Relaxed structures from a DFT study of Cr on Ba's site in BaTiO3 (P4mm)

They can include metastable forms and reference structures, such as a clean host or a free molecule. Learned potentials proposed many of the starting structures, and made any amorphous part.

A periodic cell (12 Ba, 36 O and 12 Ti atoms), relaxed in r2SCAN:
60
Lattice="-3.972 -7.944 -4.1134 3.972 -7.944 4.1134 -7.944 3.972 4.1134" pbc="T T T"
Ti -5.962 -5.96 -2.153
O -1.983 -11.916 -2.001
O -3.97 -9.93 -2.01
O -5.957 -7.943 -1.999
O -1.984 -7.943 -2.002
O -7.942 -5.959 -2.009
O -3.97 -5.958 -2.01
O -1.983 -3.972 -2.001
Ba -3.973 -7.944 -0.027
Ba -7.948 -3.972 -0.023
Ba -3.974 -3.972 -0.027
O -1.985 -13.901 0.114
O -5.957 -9.929 0.115
O -1.985 -9.928 0.115
O -9.928 -5.957 0.111
O -5.957 -5.956 0.115
O -1.985 -5.957 0.114
O -5.957 -1.984 0.115
O -1.985 -1.984 0.114
Ti -5.962 -9.932 1.962
Ti -1.99 -9.932 1.961
Ti -9.933 -5.959 1.956
Ti -5.962 -5.96 1.962
Ti -1.99 -5.96 1.961
Ti -9.933 -1.987 1.956
Ti -5.962 -1.988 1.962
Ti -1.99 -1.988 1.961
O -5.954 -11.916 2.113
O -1.985 -11.915 2.113
O -7.943 -9.931 2.105
O -3.969 -9.93 2.104
O 0.002 -9.93 2.103
O -5.955 -7.944 2.112
O -1.985 -7.943 2.114
O 1.988 -7.944 2.112
O -7.943 -5.959 2.105
O -3.97 -5.959 2.104
O 0.002 -5.958 2.103
O -5.954 -3.972 2.113
O -1.985 -3.971 2.113
O -7.943 -1.987 2.105
O -3.969 -1.986 2.104
O -5.955 0 2.112
Ba -7.944 -7.944 4.088
Ba -3.976 -7.944 4.091
Ba -0.002 -7.943 4.086
Ba -7.944 -3.972 4.088
Ba -3.975 -3.972 4.09
Ba -0.002 -3.972 4.086
Ba -7.944 0.001 4.088
Ba -3.976 0 4.091
O -5.956 -9.929 4.224
O -5.956 -5.957 4.224
O -1.985 -5.957 4.229
O -5.956 -1.985 4.224
Ti -5.961 -5.959 6.07
Ti -1.99 -5.96 6.075
Ti -5.961 -1.987 6.07
O -3.971 -5.959 6.218
Ba -3.972 -3.972 8.201

A periodic cell (11 Ba, 1 Cr, 36 O and 12 Ti atoms, charge +4), relaxed in r2SCAN:
60
Lattice="-3.972 -7.944 -4.1134 3.972 -7.944 4.1134 -7.944 3.972 4.1134" pbc="T T T"
Ti -5.848 -6.01 -2.25
O -1.992 -4.019 -2.052
O -2.01 -11.874 -2.042
O -3.999 -9.93 -2.014
O -3.989 -5.984 -2.039
Ti -1.948 -10.054 -1.855
Ti -1.938 -5.838 -1.875
Ba -3.958 -11.91 0.026
Ba 0.026 -11.935 0.038
O -1.997 -9.888 0.005
Ba -7.929 -7.914 -0.016
Ba -3.996 -7.931 0.002
O -1.985 -6.007 -0.012
O -10.15 -5.639 0.039
Cr -10.682 -3.977 0.048
Ba -7.68 -4.001 -0.015
Ba -3.947 -3.965 0.002
O -2.009 -13.878 0.059
O -5.977 -9.957 0.133
O -5.934 -1.966 0.084
O -1.984 -1.998 0.056
O -5.932 -5.985 0.177
O -10.142 -3.99 1.73
Ti -5.946 -9.816 1.933
Ti -1.889 -1.892 1.868
Ti -5.858 -5.931 2.013
O -8.045 -2.054 2.033
Ti -5.851 -2.021 2.003
O -1.97 -11.908 2.068
O -7.986 -9.912 2.099
Ti -1.883 -9.908 2.088
O -0.043 -9.931 2.091
O -2.025 -7.979 2.084
O 1.96 -7.936 2.057
O -3.997 -5.978 2.118
O -0.055 -5.965 2.094
O -8.053 -5.899 2.062
Ti -1.91 -5.913 2.068
O -5.944 -3.952 2.12
O -1.996 -4.016 2.064
O -4.011 -1.968 2.088
O -6 0.02 2.129
O -2.042 0.008 2.107
O -4.091 2.039 2.117
O -4.088 -10 2.152
O -6 -7.964 2.164
O -6.203 -11.922 2.468
Ba -3.971 -7.974 4.096
Ba 0.07 -7.949 4.074
Ba -7.886 -3.965 4.129
Ba -3.966 -3.946 4.084
Ba -7.913 0.034 4.143
O -6.176 -10.272 4.168
O -5.96 -5.958 4.233
O -1.999 -5.936 4.179
O -5.961 -1.964 4.217
Ti -1.966 -6.088 6.022
Ti -5.848 -5.861 6.098
Ti -5.866 -2.061 6.103
O -3.992 -5.964 6.182

A periodic cell (11 Ba, 1 Cr, 36 O and 12 Ti atoms, charge +4, atomic moments summing to 3.5 μB), relaxed in r2SCAN:
60
Lattice="-3.972 -7.944 -4.1134 3.972 -7.944 4.1134 -7.944 3.972 4.1134" pbc="T T T"
Ti -5.88 -5.998 -2.184
O -1.943 -11.937 -1.981
O -3.964 -9.968 -1.988
O -1.971 -7.953 -1.987
O -5.981 -7.941 -2.004
O -7.969 -5.929 -1.997
O -3.969 -5.94 -2
O -1.934 -3.943 -2.003
Ba -3.998 -7.942 -0.048
Ba -7.964 -3.993 -0.022
Ba -3.975 -3.996 -0.037
O -2.001 -13.868 0.128
O -9.922 -5.983 0.113
O -5.965 -5.966 0.118
O -1.981 -5.981 0.124
O -5.964 -1.975 0.093
O -1.981 -1.987 0.086
O -5.986 -9.951 0.191
O -1.999 -9.926 0.156
Ti -9.978 -5.902 1.905
Ti -6.025 -5.944 1.942
Ti -9.962 -2.057 1.915
Ti -6.017 -2.004 1.932
Ti -1.944 -1.951 1.884
Ti -1.995 -9.954 1.988
Ti 1.902 -10.023 1.981
Ti -5.882 -9.847 2.005
Ti -2.033 -5.995 1.952
Ti 1.892 -5.869 1.992
O -1.97 -11.895 2.105
O -3.998 -9.971 2.13
O 0.024 -9.879 2.114
O -6.002 -7.964 2.124
O -1.999 -7.941 2.108
O -3.95 -5.957 2.094
O 0.03 -5.992 2.12
O -7.925 -5.94 2.113
O -5.938 -3.956 2.076
O -1.965 -3.954 2.081
O -7.927 -2.002 2.099
O -3.951 -1.964 2.079
O -5.991 0.021 2.105
Ba -3.962 -3.963 3.969
Ba -7.943 -7.95 4.097
Ba -3.976 -7.917 4.103
Ba 0.018 -7.934 4.09
Ba -7.941 -3.973 4.091
Ba -0.03 -3.974 4.117
Ba -7.957 -0.003 4.083
Ba -3.971 -0.012 4.109
O -5.94 -9.916 4.236
O -5.929 -5.921 4.268
O -2.009 -5.93 4.265
O -5.926 -2.009 4.278
Ti -1.883 -6.041 6.094
O -3.971 -5.699 6.391
O -5.699 -3.965 6.407
O -2.243 -3.977 6.403
O -3.969 -2.247 6.417
Cr -3.974 -3.98 7.059

A periodic cell (11 Ba, 1 Cr, 36 O and 12 Ti atoms, charge +2, atomic moments summing to 1.8 μB), relaxed in r2SCAN:
60
Lattice="-3.972 -7.944 -4.1134 3.972 -7.944 4.1134 -7.944 3.972 4.1134" pbc="T T T"
Ti -5.865 -6.022 -2.191
O -1.924 -11.953 -1.99
O -3.941 -9.958 -1.972
O -5.961 -7.921 -1.976
O -1.944 -7.939 -1.981
O -7.964 -5.905 -1.99
O -3.941 -5.916 -1.986
Ba -0.016 -11.929 -0.006
Ba -3.973 -7.942 -0.047
Ba -7.947 -3.985 -0.003
Ba -3.983 -3.984 -0.007
Ba -0.015 -3.96 0.001
O -1.988 -13.889 0.124
O -1.985 -9.924 0.144
O -9.917 -5.971 0.121
O -5.956 -5.973 0.137
O -1.974 -5.971 0.119
O -5.953 -1.972 0.13
O -1.975 -1.984 0.094
O -5.976 -9.956 0.206
Ti -2.045 -5.985 1.946
Ti -10.016 -5.884 1.921
Ti -9.966 -2.062 1.926
Ti -1.979 -1.96 1.896
Ti -1.989 -9.957 1.967
Ti 1.912 -10.025 1.987
Ti -5.875 -9.846 2.018
Ti -6.028 -5.939 1.958
Ti 1.902 -5.867 1.99
Ti -6.001 -2.015 1.958
O -1.956 -11.882 2.124
O -3.998 -9.978 2.136
O 0.045 -9.879 2.114
O -6.007 -7.982 2.146
O -1.985 -7.95 2.136
O -7.912 -5.954 2.124
O -3.949 -5.983 2.105
O 0.055 -6.018 2.123
O -5.945 -3.968 2.097
O -1.95 -3.978 2.096
O -7.906 -1.987 2.122
O -3.933 -1.96 2.092
O -9.859 0.042 2.116
O -5.996 0.039 2.133
Ba -3.951 -3.961 3.932
Ba 0.026 -7.952 4.11
Ba -3.955 -7.929 4.104
Ba -7.949 -3.973 4.094
Ba -0.004 -3.967 4.089
Ba -3.962 -0.011 4.094
O -5.929 -9.911 4.243
O -5.916 -5.925 4.274
O -1.998 -5.921 4.296
O -5.912 -2.014 4.273
Ti -1.876 -6.038 6.121
O -3.965 -5.695 6.397
O -5.684 -3.97 6.397
O -2.245 -3.973 6.419
O -3.962 -2.252 6.418
Cr -3.975 -3.979 7.064

A periodic cell (11 Ba, 1 Cr, 36 O and 12 Ti atoms, atomic moments summing to 3.4 μB), relaxed in r2SCAN:
60
Lattice="-3.972 -7.944 -4.1134 3.972 -7.944 4.1134 -7.944 3.972 4.1134" pbc="T T T"
Ti -5.896 -6.009 -2.191
O -1.971 -11.934 -1.995
O -3.967 -9.956 -1.975
O -5.976 -7.94 -1.973
O -1.949 -7.946 -1.976
O -7.963 -5.949 -1.991
O -3.964 -5.928 -1.977
O -1.971 -3.953 -1.998
Ba -0.025 -11.942 -0.014
Ba -3.978 -7.948 -0.035
Ba -7.959 -3.984 -0.023
Ba -3.986 -3.979 -0.009
Ba -0.023 -3.949 -0.019
O -2.021 -13.868 0.125
O -1.992 -9.924 0.137
O -9.902 -5.992 0.121
O -5.963 -5.974 0.129
O -1.982 -5.968 0.12
O -5.963 -1.975 0.114
O -2.011 -2.009 0.105
O -5.965 -9.937 0.173
Ti -10.001 -5.902 1.92
Ti -9.967 -2.04 1.92
Ti -1.954 -1.942 1.903
Ti -1.991 -9.951 1.969
Ti -5.925 -9.895 2.005
Ti -6.011 -5.959 1.958
Ti -2.015 -5.971 1.952
Ti -5.979 -1.989 1.951
O -1.979 -11.901 2.127
O -3.984 -9.939 2.128
O 0.012 -9.915 2.115
O -5.975 -7.956 2.138
O -1.984 -7.94 2.13
O -7.93 -5.962 2.119
O -3.96 -5.971 2.109
O 0.02 -5.979 2.116
O -5.961 -3.973 2.109
O -1.97 -3.977 2.106
O -7.93 -1.989 2.116
O -3.973 -1.973 2.1
O -5.977 0.01 2.127
O -6.034 -11.916 2.237
O -7.942 -10.011 2.225
O 2.068 -7.945 2.222
Ba -3.953 -3.957 3.948
Ba -3.962 -7.922 4.109
Ba 0.03 -7.942 4.1
Ba -7.948 -3.975 4.107
Ba -0.013 -3.966 4.103
Ba -3.965 -0.02 4.094
O -5.921 -9.896 4.233
O -5.944 -5.94 4.254
O -1.991 -5.94 4.269
O -5.944 -1.998 4.257
Ti -5.993 -6.005 6.102
Ti -1.929 -5.994 6.111
Ti -6.008 -1.937 6.105
O -3.974 -5.874 6.33
Cr -3.974 -3.973 6.967

A periodic cell (11 Ba, 1 Cr, 36 O and 12 Ti atoms, charge +1, atomic moments summing to 2.6 μB), relaxed in r2SCAN:
60
Lattice="-3.972 -7.944 -4.1134 3.972 -7.944 4.1134 -7.944 3.972 4.1134" pbc="T T T"
Ti -5.87 -6.029 -2.183
O -1.927 -11.963 -1.987
O -3.944 -9.965 -1.971
O -5.957 -7.931 -1.966
O -1.947 -7.941 -1.977
O -7.945 -5.94 -1.987
O -3.945 -5.913 -1.974
Ba -0.01 -11.944 -0.011
Ba -3.969 -7.946 -0.038
Ba -7.949 -3.985 -0.003
Ba -3.98 -3.982 -0.005
O -1.988 -13.882 0.133
O -1.984 -9.926 0.142
O -9.909 -5.988 0.13
O -5.955 -5.977 0.143
O -1.976 -5.963 0.12
O -5.956 -1.968 0.131
O -1.982 -1.997 0.108
O -5.955 -9.956 0.192
Ti -10.005 -5.898 1.927
Ti -9.959 -2.049 1.933
Ti -1.967 -1.962 1.905
Ti -1.986 -9.963 1.97
Ti 1.913 -9.978 1.986
Ti -5.875 -9.893 2.014
Ti -6.021 -5.954 1.969
Ti -2.033 -5.982 1.951
Ti 1.898 -5.913 1.985
Ti -5.99 -2.001 1.963
O -1.967 -11.885 2.131
O -3.978 -9.946 2.134
O 0.023 -9.903 2.116
O -6.001 -7.982 2.143
O -1.977 -7.935 2.132
O -7.915 -5.957 2.127
O -3.95 -5.979 2.113
O 0.031 -5.982 2.118
O -5.945 -3.967 2.103
O -1.962 -3.969 2.105
O -7.917 -1.986 2.122
O -3.949 -1.956 2.102
O -5.998 0.041 2.134
O -9.866 0.054 2.121
O -6.048 -11.914 2.313
O 2.091 -7.942 2.293
Ba -3.953 -3.96 3.948
Ba -3.96 -7.92 4.112
Ba 0.026 -7.946 4.109
Ba -7.95 -3.973 4.098
Ba 0.006 -3.973 4.094
Ba -7.954 0.021 4.101
Ba -3.968 -0.022 4.106
O -5.927 -9.897 4.25
O -5.935 -5.923 4.261
O -1.98 -5.921 4.285
O -5.934 -2.016 4.261
Ti -1.875 -5.997 6.119
O -3.965 -5.704 6.332
O -3.961 -2.24 6.346
Cr -3.978 -3.977 7.036

A periodic cell (11 Ba, 1 Cr, 36 O and 12 Ti atoms, charge +3, atomic moments summing to 0.9 μB), relaxed in r2SCAN:
60
Lattice="-3.972 -7.944 -4.1134 3.972 -7.944 4.1134 -7.944 3.972 4.1134" pbc="T T T"
Ti -5.843 -6.038 -2.21
O -1.929 -11.938 -1.987
O -3.945 -9.956 -1.993
O -5.964 -7.927 -1.995
O -1.943 -7.943 -2.005
O -7.951 -5.912 -1.989
O -3.943 -5.92 -2.009
Ba -3.976 -7.951 -0.069
Ba -0.016 -11.908 0.002
Ba -7.924 -3.987 0.006
Ba -3.994 -3.998 -0.012
Ba -0.016 -3.988 0.003
O -2.005 -13.874 0.101
O -1.991 -9.916 0.142
O -9.902 -5.99 0.102
O -5.955 -5.98 0.128
O -1.983 -5.979 0.103
O -5.956 -1.969 0.122
O -1.985 -1.992 0.063
O -5.995 -9.969 0.259
Ti -2.056 -6.001 1.923
Ti -10.013 -5.883 1.905
Ti -6.025 -5.933 1.941
Ti -9.953 -2.078 1.91
Ti -5.989 -2.022 1.94
Ti -1.969 -1.969 1.865
Ti 1.873 -10.061 2.02
Ti -1.993 -9.967 1.961
Ti 1.864 -5.83 2.027
O -1.96 -11.875 2.113
O -3.99 -9.966 2.142
O 0.033 -9.876 2.115
Ti -5.84 -9.805 2.06
O -1.984 -7.931 2.133
O -7.909 -5.957 2.12
O -3.954 -5.98 2.097
O 0.036 -6.005 2.128
O -5.946 -3.967 2.087
O -1.953 -3.96 2.08
O -7.91 -1.986 2.119
O -3.941 -1.957 2.08
O -9.869 0.032 2.118
O -5.988 0.025 2.139
O -6.001 -7.963 2.157
Ba -3.945 -3.952 3.885
Ba 0.007 -7.951 4.117
Ba -3.944 -7.913 4.115
Ba -7.944 -3.976 4.081
Ba -0.028 -3.952 4.093
Ba -3.945 -0.03 4.098
O -5.912 -9.9 4.224
O -5.895 -5.9 4.319
O -2.017 -5.901 4.343
O -5.898 -2.03 4.323
Ti -1.834 -6.073 6.154
O -3.963 -5.667 6.44
O -5.654 -3.963 6.443
O -2.273 -3.974 6.469
O -3.963 -2.284 6.47
Cr -3.976 -3.988 6.966

A periodic cell (11 Ba, 1 Cr, 36 O and 12 Ti atoms, charge +3, atomic moments summing to 0.9 μB), relaxed in r2SCAN:
60
Lattice="-3.972 -7.944 -4.1134 3.972 -7.944 4.1134 -7.944 3.972 4.1134" pbc="T T T"
O -3.859 -7.857 -3.823
Ti -5.754 -5.958 -2.213
O -3.89 -9.941 -1.983
O -5.932 -7.898 -1.979
O -3.853 -5.854 -1.999
Ti -1.895 -5.969 -1.74
Ba -3.873 -11.871 -0.023
O -5.904 -9.898 0.027
Ba -7.901 -7.898 -0.048
Ba -3.897 -7.909 -0.016
Ba -7.886 -3.953 -0.02
Ba -3.929 -3.925 0.019
O -1.946 -13.795 0.122
O -5.904 -5.952 0.146
O -9.804 -5.943 0.098
O -1.882 -5.919 0.058
O -1.947 -2.011 0.091
O -5.91 -1.926 0.096
O -1.93 -9.891 0.163
Ti -5.847 -9.841 1.797
Ti -9.904 -5.83 1.895
Ti -5.862 -1.961 1.925
Ti -1.806 -1.854 1.881
Ti -1.901 -9.912 1.984
Ti -5.973 -5.907 1.959
O -7.976 -1.934 1.995
O -3.968 -13.825 2.082
O -1.907 -11.856 2.144
O 0.108 -9.857 2.103
O -9.82 -7.924 2.105
O -1.927 -7.907 2.119
O 0.108 -5.963 2.109
O -7.869 -5.922 2.125
O -3.885 -5.948 2.087
O -1.905 -3.992 2.09
O -5.927 -3.929 2.076
O -3.977 -1.919 2.072
O -5.966 0.093 2.086
O -6.087 -11.834 2.229
O -7.831 -10.08 2.246
O -4.007 -9.94 2.161
O -5.953 -7.994 2.164
Ti -1.97 -5.91 2.153
O -9.813 -3.913 2.153
Ba -3.942 -3.908 3.902
Ba -7.915 -7.907 4.093
Ba -3.896 -7.897 4.089
Ba 0.144 -7.914 4.088
Ba -7.848 -3.966 4.138
Ba -7.854 0.099 4.12
O -1.942 -5.901 4.182
O -5.897 -1.951 4.238
O -5.857 -5.905 4.255
Ti -5.942 -6.013 6.088
Ti -1.828 -5.993 6.105
Ti -5.975 -1.851 6.075
O -5.85 -7.908 6.155
O -3.894 -5.683 6.332
O -5.652 -3.914 6.341
Cr -3.895 -3.916 6.984

A periodic cell (11 Ba, 1 Cr, 36 O and 12 Ti atoms, charge +2, atomic moments summing to 1.8 μB), relaxed in r2SCAN:
60
Lattice="-3.972 -7.944 -4.1134 3.972 -7.944 4.1134 -7.944 3.972 4.1134" pbc="T T T"
O -3.987 -9.942 -1.991
O -1.976 -7.952 -1.977
O -1.955 -3.895 -2.003
O -1.999 -11.961 -1.926
O -6.031 -7.937 -1.894
O -3.972 -5.915 -1.877
Ti -5.85 -6.003 -1.818
Ba -0.063 -12.011 0.004
Ba -3.968 -7.961 0.018
Ba -0.046 -7.931 -0.008
O -5.988 -5.955 0.028
Ba -7.998 -3.971 0.01
Ba -3.987 -3.941 0.036
Ba -0.065 -3.907 -0.024
O -1.977 -5.957 0.149
O -5.976 -1.992 0.116
O -2.058 -1.923 0.12
O -5.928 -9.986 0.154
O -2.01 -9.928 0.152
O -9.904 -6.011 0.151
Ti -10.038 -5.883 1.934
Ti -9.952 -2.055 1.936
Ti -1.958 -1.91 1.927
O -1.989 -11.977 2.035
Ti -5.921 -9.893 1.979
Ti -1.994 -9.936 1.976
Ti -2.066 -5.943 1.962
Ti -5.986 -1.98 1.968
O -4.041 -13.837 2.071
O -4.017 -10.006 2.141
O 0.005 -9.899 2.101
O -6.012 -7.975 2.098
O -2.011 -7.962 2.143
O -7.927 -5.976 2.125
Ti -6.06 -5.951 2.142
O -3.985 -5.976 2.088
O -5.998 -3.994 2.098
O -1.995 -3.958 2.088
O -7.993 -1.986 2.095
O -4.046 -1.943 2.117
O -6.075 0.079 2.105
O 0.012 -5.983 2.195
O -6.321 -11.844 2.398
O 2.571 -6.592 3.952
Ba -3.976 -3.942 3.964
Ba -3.968 -7.955 4.097
Ba 0.014 -7.907 4.138
Ba -0.029 -3.968 4.103
Ba -4.009 -0.015 4.122
O -5.962 -5.991 4.151
O -6.042 -1.934 4.178
O -6.007 -9.875 4.255
O -2.08 -5.865 4.323
Ti -6.088 -1.896 6.012
Ti -6.036 -6.026 6.084
O -5.856 -3.965 6.088
O -4.004 -2.124 6.116
Ti -1.975 -5.959 6.152
O -4.1 -5.62 6.48
Cr -4.276 -3.718 7.098

A periodic cell (11 Ba, 1 Cr, 36 O and 12 Ti atoms, charge +2, atomic moments summing to 1.8 μB), relaxed in r2SCAN:
60
Lattice="-3.972 -7.944 -4.1134 3.972 -7.944 4.1134 -7.944 3.972 4.1134" pbc="T T T"
Ti -5.888 -6.011 -2.169
O -1.95 -7.938 -1.978
O -7.992 -5.889 -1.979
O -3.958 -5.92 -1.984
O -1.951 -3.926 -1.955
O -3.919 -9.945 -1.88
O -5.955 -7.899 -1.882
Ba -0.046 -11.973 -0.016
Ba -3.986 -7.954 0.01
Ba -7.986 -3.986 0.001
Ba -3.997 -3.986 0.002
O -1.522 -1.524 0.029
O -2.03 -13.936 0.15
O -9.97 -6.003 0.137
O -5.959 -5.954 0.146
O -1.984 -5.977 0.104
O -5.974 -1.979 0.108
O -6.023 -10.003 0.248
O -1.967 -9.93 0.171
Ti -2.031 -5.979 1.931
Ti -10.002 -5.889 1.931
Ti -10.008 -2.067 1.944
Ti -6.031 -1.991 1.941
Ti -1.895 -1.872 1.869
Ti -2.005 -9.978 1.988
Ti -6.044 -5.931 1.97
O -1.923 -3.897 1.976
O -3.827 -1.937 1.954
O -1.969 -11.895 2.126
O -4.034 -10.009 2.139
Ti -5.943 -9.9 2.063
O -9.859 -8.002 2.127
O -6.05 -8.02 2.133
O -1.994 -7.931 2.131
O -7.934 -5.952 2.106
O -3.946 -5.965 2.105
O 0.053 -6.004 2.083
O -5.945 -3.962 2.101
O -7.894 -1.979 2.121
O -5.982 0.037 2.087
O 0.038 -9.902 2.154
Ba -3.934 -3.934 3.925
Ba -3.965 -7.932 4.08
Ba 0.017 -7.936 4.079
Ba -7.957 -3.967 4.09
Ba 0.001 -3.964 4.071
Ba -7.948 0.018 4.082
Ba -3.966 -0.001 4.077
O -5.984 -5.989 4.183
O -1.968 -5.882 4.249
O -5.881 -1.976 4.222
O -5.919 -9.882 4.268
Ti -6.051 -6.062 5.999
Ti -1.902 -6.01 6.083
Ti -6.023 -1.914 6.065
O -4.011 -5.792 6.211
O -5.788 -4.008 6.214
O -2.355 -4.048 6.519
O -4.042 -2.36 6.514
Cr -4.185 -4.187 7.134

A periodic cell (11 Ba, 1 Cr, 36 O and 12 Ti atoms, charge +1, atomic moments summing to 2.7 μB), relaxed in r2SCAN:
60
Lattice="-3.972 -7.944 -4.1134 3.972 -7.944 4.1134 -7.944 3.972 4.1134" pbc="T T T"
Ti -2.137 -9.848 -2.151
Ti -5.879 -6.001 -2.18
O -2.031 -11.85 -2.059
O -1.967 -7.895 -1.959
O -8.009 -5.857 -1.977
O -3.975 -5.904 -1.982
O -2.01 -3.931 -2.001
O -5.993 -7.862 -1.939
O -3.962 -9.872 -1.822
Ba -0.057 -11.885 -0.037
Ba -4.012 -7.914 0.02
Ba -0.033 -7.922 -0.035
Ba -8.028 -3.957 -0.03
Ba -3.982 -3.958 -0.008
O -2.001 -13.841 0.125
O -1.977 -9.892 0.138
O -5.961 -5.91 0.118
O -1.99 -5.946 0.123
O -5.967 -1.954 0.095
O -1.601 -1.762 0.094
O -5.995 -9.932 0.165
Ti -6.05 -5.934 1.944
Ti -10.019 -2.03 1.912
Ti -6.017 -2.002 1.924
Ti -2.082 -9.957 1.985
Ti -6.092 -9.885 2.011
Ti -2.037 -5.994 1.962
O -7.973 -5.923 2.02
O -3.876 -1.958 2
Ti -1.946 -1.952 1.961
O -1.957 -11.85 2.127
O -3.993 -9.969 2.117
O 0.068 -9.833 2.149
O -7.945 -9.747 2.102
O -5.948 -7.9 2.119
O -2.001 -7.902 2.132
O 0.089 -6.025 2.101
O -3.938 -5.907 2.109
O -5.958 -3.927 2.089
O -1.913 -3.888 2.053
O -7.918 -1.953 2.08
O -5.921 0.036 2.112
Ba -3.976 -3.938 4.028
Ba -4 -7.931 4.075
Ba 0.082 -7.94 4.078
Ba -0.001 -3.954 4.083
Ba -7.957 -0.064 4.089
Ba -3.992 0.018 4.082
O -5.976 -9.884 4.218
O -5.996 -5.908 4.199
O -1.96 -5.912 4.205
O -5.921 -2.01 4.242
O -6.347 2.202 4.201
Ti -6.043 -6.017 6.026
Ti -1.915 -6.014 6.027
Ti -5.945 -1.943 6.097
O -3.974 -6.019 6.195
O -5.563 -3.976 6.39
O -2.377 -3.987 6.39
Cr -3.983 -4.655 7.45

A periodic cell (25 Ba, 1 Cr, 78 O and 26 Ti atoms, charge +4), relaxed in r2SCAN:
130
Lattice="11.9159 3.972 0 0 11.9159 -4.1134 3.972 0 12.3402" pbc="T T T"
Ti 1.902 10.025 -2.197
Ti 9.959 14.012 -2.196
Ti 5.914 9.94 -2.147
Ti 9.903 10.025 -2.131
O 0.021 5.942 -1.988
O 1.992 7.914 -1.998
O 5.998 7.885 -2.015
O 4.01 9.911 -2.001
O 7.986 9.889 -2
O 2.031 11.912 -1.966
O 5.975 11.903 -2.007
O 9.94 11.885 -1.999
O 7.943 13.907 -1.99
O 11.915 13.856 -1.966
Ba 3.988 3.983 0.022
Ba 7.938 3.953 0.041
Ba 3.958 7.956 -0.027
Ba 7.931 7.971 -0.009
Ba 11.939 7.951 0.047
Ba 3.977 11.909 -0.046
Ba 7.954 11.928 -0.036
Ba 11.911 11.923 -0.004
O 2.028 2.05 0.121
O 5.972 1.999 0.116
O 1.987 5.949 0.116
O 5.974 5.964 0.088
O 1.978 9.926 0.117
O 5.985 9.909 0.103
O 9.934 9.922 0.118
O 9.929 13.921 0.143
O 11.895 4.004 0.305
Ti 1.955 1.956 1.925
Ti 5.982 5.956 1.947
Ti 1.981 9.889 1.932
Ti 5.978 9.9 1.93
Ti 5.966 1.984 1.962
Ti 2.006 5.929 1.959
O 7.996 5.963 2.031
O 9.921 7.879 2.038
Ti 9.942 9.944 1.952
Ti 9.926 13.897 1.958
O 3.978 1.988 2.109
O 1.985 3.997 2.124
O 5.972 3.998 2.104
O 9.889 4.008 2.128
O 3.985 5.977 2.102
O 11.879 6.002 2.135
O 1.982 7.964 2.122
O 5.976 7.954 2.121
O 3.982 9.929 2.091
O 7.94 9.924 2.127
O 11.9 9.925 2.117
O 5.97 11.931 2.091
O 9.918 11.913 2.115
O 11.912 13.911 2.131
Ti 9.969 5.964 2.389
Ba 3.985 11.898 3.888
Ba 3.975 3.961 4.061
Ba 7.925 3.953 4.126
Ba 11.936 3.951 4.113
Ba 3.981 7.936 4.068
Ba 7.941 7.968 4.116
Ba 11.948 7.979 4.127
Ba 7.951 11.913 4.068
Ba 11.916 11.901 4.066
O 1.968 1.997 4.22
O 5.964 1.994 4.224
O 5.985 5.972 4.243
O 9.917 5.982 4.197
O 9.929 9.923 4.251
O 5.907 9.99 4.325
O 13.916 9.953 4.253
O 9.924 13.905 4.259
O 13.938 13.96 4.321
Ti 5.961 1.952 6.044
Ti 13.901 5.928 6.035
Ti 5.965 5.896 6.08
Ti 10.002 9.948 6.089
Ti 13.952 9.868 6.086
Ti 13.793 13.802 6.134
Ti 9.928 13.901 6.086
O 3.973 2.009 6.201
O 7.933 2.005 6.242
O 5.959 3.996 6.231
O 9.926 4.009 6.236
O 13.89 3.996 6.203
O 3.981 5.978 6.236
O 7.951 5.992 6.242
O 11.893 5.987 6.22
O 5.907 7.999 6.241
O 9.918 7.966 6.244
O 13.902 7.979 6.22
Ti 6.065 9.832 6.153
O 7.9 10.006 6.239
O 11.917 9.966 6.231
O 9.939 11.938 6.239
O 13.953 11.974 6.245
O 11.932 13.956 6.234
Ti 9.937 5.963 6.288
O 3.933 10.223 6.419
O 5.669 11.95 6.426
Cr 3.978 11.921 6.986
Ba 11.898 3.941 8.18
Ba 3.992 4.003 8.182
Ba 7.931 3.973 8.201
Ba 3.961 7.977 8.243
Ba 11.902 7.995 8.207
O 9.958 5.948 8.296
O 13.915 5.95 8.262
Ba 7.943 7.949 8.251
O 5.999 9.893 8.339
O 9.931 9.925 8.348
Ba 7.937 11.926 8.255
Ba 11.899 11.906 8.251
O 13.837 13.872 8.348
O 5.905 1.95 8.431
O 5.96 5.961 8.356
O 13.92 9.912 8.362
Ti 13.83 6.027 10.037
Ti 5.882 6.049 10.201
Ti 9.848 5.956 10.244
O 7.911 1.94 10.35
Ti 6.049 2.113 10.252
O 9.927 3.958 10.341
O 7.991 5.93 10.327
O 5.914 3.935 10.352
O 12.029 5.864 10.391
O 13.99 7.814 10.415
O 3.919 1.759 10.539
O 14.136 4.038 10.547
